Relaxed structures: SnGe2STe2

In SnGe2STe2, one S atom in 4 (next to 4 Ge and 2 Sn) was replaced by N, P or As. All runs used one cell of 24 atoms, in which the atoms and the lattice relaxed.

N substituting for S (next to 4 Ge and 2 Sn) in SnGe2STe2 (Pm), 1 in 4, relaxed in r2SCAN:
24
Lattice="0 -8.0842 0 7.4526 -4.0421 0.1378 -0.285 4.0421 11.0904" pbc="T T T"
Ge 3.907 -10.107 0.224
Ge 3.907 -6.061 0.224
Te 6.356 -10.138 1.626
Te 2.636 -8.084 1.591
Te 6.356 -6.03 1.626
Te 2.627 -4.042 1.676
Sn 4.72 -8.084 3.723
Sn 4.696 -4.042 3.805
Ge 1.445 -6.071 4.013
Ge 1.445 -2.013 4.013
S 3.564 -6.081 5.111
S 3.564 -2.003 5.111
Te 0.241 -4.042 5.523
Te 0.287 0 5.567
Ge 2.266 -4.042 7.439
Ge 2.286 0 7.439
Sn 5.747 -6.355 8.152
Sn 5.747 -1.729 8.152
Te 1.214 -2.017 8.991
Te 1.214 2.017 8.991
N 5.56 0 9.43
S 5.056 -4.042 9.555
Ge 6.812 0 10.81
Ge 6.889 -4.042 11.062

N substituting for S (next to 4 Ge and 2 Sn) in SnGe2STe2 (Pm), 1 in 4, relaxed in PBEsol:
24
Lattice="0 -8.088 0 7.1774 -4.044 0.1406 -0.2561 4.044 10.3158" pbc="T T T"
Te 2.438 -8.088 1.455
Te 2.459 -4.044 1.515
Te 6.174 -10.143 1.71
Te 6.174 -6.033 1.71
Sn 4.612 -8.088 3.5
Ge 1.366 -6.085 3.636
Sn 4.571 -4.044 3.632
Ge 1.366 -2.003 3.636
S 3.468 -6.065 5.02
S 3.468 -2.023 5.02
Te 0.153 -4.044 5.132
Te 0.168 0 5.195
Ge 2.385 -4.044 6.875
Ge 2.348 0 6.858
Sn 5.534 -6.348 7.426
Sn 5.534 -1.74 7.426
Te 1.239 -2.015 8.442
Te 1.239 2.015 8.442
N 5.201 0 8.719
S 4.75 -4.044 8.802
Ge 6.573 0 10.032
Ge 3.498 -6.034 10.376
Ge 6.763 -4.044 10.352
Ge 3.498 -2.054 10.376

P substituting for S (next to 4 Ge and 2 Sn) in SnGe2STe2 (Pm), 1 in 4, relaxed in r2SCAN:
24
Lattice="0 -8.1452 0 7.2991 -4.0726 0.1023 -0.3269 4.0726 10.9953" pbc="T T T"
Ge 3.771 -6.065 0.184
Ge 3.771 -2.08 0.184
Te 6.214 -10.201 1.613
Te 2.513 -8.145 1.602
Te 6.214 -6.09 1.613
Te 2.513 -4.073 1.612
Sn 4.629 -8.145 3.728
Sn 4.716 -4.073 3.818
Ge 1.423 -6.129 3.96
Ge 1.423 -2.016 3.96
S 3.544 -6.129 5.13
S 3.544 -2.016 5.13
Te 0.183 0 5.401
Te 0.22 -4.073 5.468
Ge 2.245 -4.073 7.389
Ge 2.463 0 7.67
Sn 5.729 -6.098 7.775
Sn 5.729 -2.047 7.775
Te 1.169 -2.063 8.979
Te 1.169 2.063 8.979
P 4.672 0 9.193
S 4.922 -4.073 9.319
Ge 6.584 0 10.848
Ge 6.787 -4.073 10.951

P substituting for S (next to 4 Ge and 2 Sn) in SnGe2STe2 (Pm), 1 in 4, relaxed in PBEsol:
24
Lattice="0 -8.1692 0 7.1504 -4.0846 0.1203 -0.2828 4.0846 10.2666" pbc="T T T"
Te 2.437 -8.169 1.482
Te 2.43 -4.085 1.499
Te 6.131 -10.22 1.7
Te 6.131 -6.118 1.7
Sn 4.557 -8.169 3.589
Ge 1.348 -6.177 3.561
Ge 1.348 -1.992 3.561
Sn 4.606 -4.085 3.654
S 3.477 -6.14 5.062
Te 0.159 -4.085 5.079
S 3.477 -2.029 5.062
Te 0.141 0 5.1
Ge 2.344 -4.085 6.854
Ge 2.458 0 7.003
Sn 5.603 -6.158 7.136
Sn 5.603 -2.011 7.136
Te 1.189 -2.053 8.421
Te 1.189 2.053 8.421
P 4.576 0 8.649
S 4.724 -4.085 8.66
Ge 6.67 0 10.215
Ge 3.464 -6.203 10.276
Ge 6.746 -4.085 10.259
Ge 3.464 -1.966 10.276

As substituting for S (next to 4 Ge and 2 Sn) in SnGe2STe2 (Pm), 1 in 4, relaxed in r2SCAN (doubtful: the cells may differ in a second way, such as a distortion that only some of them made, so their differences needn't come from the stated change):
24
Lattice="0 -8.2341 0 7.1326 -4.1171 0.1938 -0.1925 4.1171 11.1559" pbc="T T T"
Ge 3.729 -10.345 0.12
Ge 0.076 -8.234 0.081
Ge 3.729 -6.124 0.12
Ge 0.092 -4.117 0.107
Te 2.438 -8.234 1.576
Te 2.43 -4.117 1.577
Te 6.021 -10.299 1.755
Te 6.021 -6.169 1.755
Sn 4.663 -8.234 4.002
Ge 1.392 -6.199 4.018
Sn 4.676 -4.117 4.023
Ge 1.392 -2.035 4.018
S 3.456 -6.182 5.291
S 3.456 -2.053 5.291
Te 0.111 -4.117 5.422
Te 0.099 0 5.438
Sn 5.724 -6.202 7.838
Ge 2.523 -4.117 7.766
Sn 5.724 -2.032 7.838
Ge 2.533 0 7.83
S 4.575 -4.117 9.138
Te 1.181 -2.061 9.132
Te 1.181 2.061 9.132
As 4.59 0 9.357

As substituting for S (next to 4 Ge and 2 Sn) in SnGe2STe2 (Pm), 1 in 4, relaxed in PBEsol (doubtful: the cells may differ in a second way, such as a distortion that only some of them made, so their differences needn't come from the stated change):
24
Lattice="0 -8.1687 0 7.118 -4.0843 0.1561 -0.2326 4.0843 10.4765" pbc="T T T"
Ge 0.054 -4.084 0.022
Te 2.407 -8.169 1.518
Te 2.413 -4.084 1.505
Te 6.033 -10.215 1.72
Te 6.033 -6.122 1.72
Ge 1.379 -6.153 3.681
Ge 1.379 -2.016 3.681
Sn 4.615 -8.169 3.753
Sn 4.632 -4.084 3.784
S 3.428 -6.131 5.124
Te 0.123 -4.084 5.143
S 3.428 -2.037 5.124
Te 0.109 0 5.152
Ge 2.485 -4.084 7.154
Ge 2.496 0 7.19
Sn 5.659 -6.134 7.278
Sn 5.659 -2.035 7.278
Te 1.167 -2.042 8.573
Te 1.167 2.042 8.573
S 4.555 -4.084 8.688
As 4.561 0 8.819
Ge -0.227 -4.084 10.446
Ge 3.505 -6.155 10.501
Ge 3.505 -2.014 10.501
